Relaxed structures: HfZrGe2O8

In HfZrGe2O8, every Zr atom was replaced by Ti, Nb or Sn. Each began in the structure of HfZrGe2O8, and the atoms and the lattice relaxed within its symmetry.

HfTiGe2O8 (I-4), relaxed in PBE (GPAW):
{"group": "I-4", "cell": {"a": 4.832, "c": 10.527}, "sites": [["Ge", "2a", 0, 0, 0], ["Ge", "2d", 0, 0.5, 0.75], ["Hf", "2c", 0, 0.5, 0.25], ["O", "8g", 0.1805, 0.2325, 0.6652], ["O", "8g", 0.1888, 0.7242, 0.0794], ["Ti", "2b", 0, 0, 0.5]]}

HfSnGe2O8 (I-4), relaxed in PBE (GPAW):
{"group": "I-4", "cell": {"a": 4.889, "c": 10.766}, "sites": [["Ge", "2a", 0, 0, 0], ["Ge", "2d", 0, 0.5, 0.75], ["Hf", "2c", 0, 0.5, 0.25], ["O", "8g", 0.1782, 0.7289, 0.0821], ["O", "8g", 0.1818, 0.2342, 0.6685], ["Sn", "2b", 0, 0, 0.5]]}

HfTiGe2O8 (I-4), held on the lattice of HfZrGe2O8, relaxed in PBE (GPAW):
{"group": "I-4", "cell": {"a": 4.912, "c": 10.648}, "sites": [["Ge", "2a", 0, 0, 0], ["Ge", "2d", 0, 0.5, 0.75], ["Hf", "2c", 0, 0.5, 0.25], ["O", "8g", 0.1804, 0.232, 0.6675], ["O", "8g", 0.1879, 0.7233, 0.0776], ["Ti", "2b", 0, 0, 0.5]]}
